Relaxed structures: In4GaAl2P7

In In4GaAl2P7, one P atom in 14 (site 3 of 7) was replaced by S or Se. All runs used one cell of 28 atoms, in which the atoms and the lattice relaxed.

In4GaAl2P7 (Imm2), relaxed in r2SCAN:
{"group": "Imm2", "cell": {"a": 4.034, "b": 4.037, "c": 40.146}, "sites": [["Al", "2b", 0, 0.5, 0.8558], ["Al", "2b", 0, 0.5, 0.9968], ["Ga", "2b", 0, 0.5, 0.2905], ["In", "2b", 0, 0.5, 0.1436], ["In", "2b", 0, 0.5, 0.4263], ["In", "2b", 0, 0.5, 0.5674], ["In", "2b", 0, 0.5, 0.7198], ["P", "2a", 0, 0, 0.0289], ["P", "2a", 0, 0, 0.1817], ["P", "2a", 0, 0, 0.3233], ["P", "2a", 0, 0, 0.4647], ["P", "2a", 0, 0, 0.6055], ["P", "2a", 0, 0, 0.7581], ["P", "2a", 0, 0, 0.8878]]}

In4GaAl2P7 (Imm2), relaxed in PBEsol:
{"group": "Imm2", "cell": {"a": 4.022, "b": 4.025, "c": 39.945}, "sites": [["Al", "2a", 0, 0, 0.8557], ["Al", "2a", 0, 0, 0.9969], ["Ga", "2a", 0, 0, 0.2904], ["In", "2a", 0, 0, 0.1436], ["In", "2a", 0, 0, 0.4263], ["In", "2a", 0, 0, 0.5675], ["In", "2a", 0, 0, 0.7197], ["P", "2b", 0, 0.5, 0.0291], ["P", "2b", 0, 0.5, 0.1816], ["P", "2b", 0, 0.5, 0.3231], ["P", "2b", 0, 0.5, 0.4646], ["P", "2b", 0, 0.5, 0.6055], ["P", "2b", 0, 0.5, 0.758], ["P", "2b", 0, 0.5, 0.8879]]}

In4GaAl2P7 (Imm2), relaxed in r2SCAN+D4:
{"group": "Imm2", "cell": {"a": 4.02, "b": 4.024, "c": 40.013}, "sites": [["Al", "2a", 0, 0, 0.8557], ["Al", "2a", 0, 0, 0.9968], ["Ga", "2a", 0, 0, 0.2905], ["In", "2a", 0, 0, 0.1436], ["In", "2a", 0, 0, 0.4262], ["In", "2a", 0, 0, 0.5674], ["In", "2a", 0, 0, 0.7198], ["P", "2b", 0, 0.5, 0.0289], ["P", "2b", 0, 0.5, 0.1817], ["P", "2b", 0, 0.5, 0.3233], ["P", "2b", 0, 0.5, 0.4647], ["P", "2b", 0, 0.5, 0.6055], ["P", "2b", 0, 0.5, 0.7582], ["P", "2b", 0, 0.5, 0.8877]]}

S substituting for P (site 3 of 7) in In4GaAl2P7 (Imm2), 1 in 14, relaxed in r2SCAN:
28
Lattice="-4.077 4.0379 0 -4.0768 -4.0377 0 2.0384 2.0188 19.9656" pbc="T T T"
Al -4.077 0 0.144
Al 0 0 0.144
P -6.115 0 1.413
P -2.038 0 1.412
In -6.115 2.019 2.959
In -2.039 2.019 2.959
P -4.077 -2.019 4.489
P -4.077 2.019 4.492
Al -4.077 -0.004 5.768
Al 0 0.005 5.768
P -6.115 0 7.054
P -2.038 0 7.053
Ga -2.106 -2.019 8.323
Ga -1.971 2.019 8.323
P -4.077 -2.019 9.632
S -4.077 2.019 9.626
In -4.077 -0.048 11.21
In 0 0.048 11.21
P -2.038 0 12.69
P -2.039 4.038 12.69
In -2.041 -2.019 14.244
In -2.036 2.019 14.244
P -4.077 2.019 15.746
P 0 2.019 15.748
In -4.077 0.001 17.291
In -4.077 4.037 17.291
P -2.038 0 18.816
P -2.039 4.038 18.817

S substituting for P (site 3 of 7) in In4GaAl2P7 (Imm2), 1 in 14, relaxed in PBEsol:
28
Lattice="-4.0634 4.0256 0 -4.0639 -4.0261 0 2.032 2.013 19.8619" pbc="T T T"
Al -4.063 -0.001 0.141
Al 0 0 0.141
P -6.096 0 1.407
P -2.032 0 1.407
In -6.093 2.012 2.942
In -2.034 2.013 2.942
P -4.064 -2.013 4.459
P -4.064 2.013 4.467
Al -4.064 -0.007 5.737
Al 0 0.006 5.737
P -6.096 0 7.02
P -2.032 0 7.02
Ga -2.092 -2.013 8.284
Ga -1.972 2.013 8.284
P -4.064 -2.013 9.584
S -4.064 2.013 9.579
In -4.064 -0.047 11.154
In 0 0.047 11.154
P -2.032 0 12.627
P -2.032 4.026 12.627
In -2.036 -2.013 14.17
In -2.027 2.013 14.17
P -4.064 2.013 15.661
P 0 2.013 15.667
In -4.064 0.001 17.198
In -4.063 4.024 17.198
P -2.032 0 18.712
P -2.032 4.026 18.713

S substituting for P (site 3 of 7) in In4GaAl2P7 (Imm2), 1 in 14, relaxed in r2SCAN+D4:
28
Lattice="-4.0648 4.0242 0 -4.0644 -4.0238 0 2.0322 2.0119 19.8865" pbc="T T T"
Al -4.065 0 0.145
Al 0 0 0.145
P -6.097 0 1.408
P -2.032 0 1.408
In -6.096 2.012 2.95
In -2.034 2.012 2.95
P -4.065 -2.012 4.473
P -4.065 2.012 4.477
Al -4.065 -0.005 5.747
Al 0 0.005 5.747
P -6.097 0 7.027
P -2.032 0 7.027
Ga -2.098 -2.012 8.29
Ga -1.967 2.012 8.29
P -4.065 -2.012 9.59
S -4.065 2.012 9.582
In -4.064 -0.046 11.161
In 0 0.046 11.161
P -2.032 0 12.636
P -2.032 4.024 12.636
In -2.035 -2.012 14.186
In -2.03 2.012 14.186
P -4.065 2.012 15.682
P 0 2.012 15.685
In -4.065 0.001 17.224
In -4.064 4.023 17.224
P -2.032 0 18.743
P -2.032 4.024 18.743

Se substituting for P (site 3 of 7) in In4GaAl2P7 (Imm2), 1 in 14, relaxed in r2SCAN:
28
Lattice="-4.0884 4.0452 0 -4.088 -4.0448 0 2.044 2.0224 20.0588" pbc="T T T"
Al -4.09 0.001 0.144
Al -4.087 4.044 0.144
P -6.132 0 1.409
P -2.044 0 1.406
In -2.049 -2.021 2.951
In -2.039 2.022 2.951
P -4.088 -2.022 4.488
P -4.088 2.023 4.47
Al -4.088 0.007 5.756
Al -4.088 4.038 5.756
P -6.132 0 7.037
P -2.044 0 7.037
Ga -2.169 -2.022 8.303
Ga -1.919 2.022 8.303
P -4.088 -2.022 9.679
Se -4.088 2.023 9.675
In -4.088 -0.099 11.324
In 0 0.099 11.324
P -2.044 0 12.798
P -2.044 4.045 12.797
In -6.122 2.022 14.351
In -2.055 2.023 14.351
P 0 2.023 15.841
P -4.088 2.023 15.861
In -4.088 -0.006 17.392
In -0.001 0.006 17.392
P -2.044 0 18.913
P -2.044 4.045 18.911

Se substituting for P (site 3 of 7) in In4GaAl2P7 (Imm2), 1 in 14, relaxed in PBEsol:
28
Lattice="-4.075 4.0324 0 -4.0749 -4.0322 0 2.0374 2.0161 19.9587" pbc="T T T"
Al -4.076 0.002 0.142
Al -4.074 4.031 0.142
P -6.112 0 1.403
P -2.037 0 1.4
In -2.043 -2.015 2.934
In -2.032 2.015 2.934
P -4.075 2.016 4.441
P -4.075 -2.016 4.461
Al -4.075 0.007 5.725
Al -4.075 4.026 5.725
P -6.112 0 7.003
P -2.037 0 7.002
Ga -2.16 -2.016 8.264
Ga -1.915 2.016 8.264
P -4.075 -2.016 9.637
Se -4.075 2.016 9.628
In -4.075 -0.097 11.272
In 0 0.097 11.272
P -2.037 0 12.739
P -2.038 4.032 12.739
In -6.102 2.016 14.281
In -2.048 2.017 14.281
P -4.075 2.016 15.781
P 0 2.016 15.761
In -4.074 -0.007 17.303
In -0.001 0.007 17.303
P -2.037 0 18.814
P -2.038 4.032 18.811

Se substituting for P (site 3 of 7) in In4GaAl2P7 (Imm2), 1 in 14, relaxed in r2SCAN+D4:
28
Lattice="-4.0759 4.0319 0 -4.0756 -4.0316 0 2.0378 2.0158 19.9795" pbc="T T T"
Al -4.077 0.001 0.145
Al -4.074 4.031 0.145
P -6.114 0 1.405
P -2.038 0 1.402
In -2.043 -2.015 2.942
In -2.033 2.015 2.942
P -4.076 -2.016 4.473
P -4.076 2.016 4.455
Al -4.076 0.007 5.735
Al -4.076 4.025 5.735
P -6.114 0 7.01
P -2.038 0 7.01
Ga -2.162 -2.016 8.269
Ga -1.913 2.016 8.269
P -4.076 -2.016 9.638
Se -4.076 2.016 9.632
In -4.075 -0.097 11.276
In 0 0.097 11.276
P -2.038 0 12.744
P -2.038 4.032 12.744
In -6.103 2.016 14.293
In -2.049 2.016 14.293
P -4.076 2.016 15.797
P 0 2.016 15.777
In -4.075 -0.006 17.324
In -0.001 0.007 17.324
P -2.038 0 18.84
P -2.038 4.032 18.838
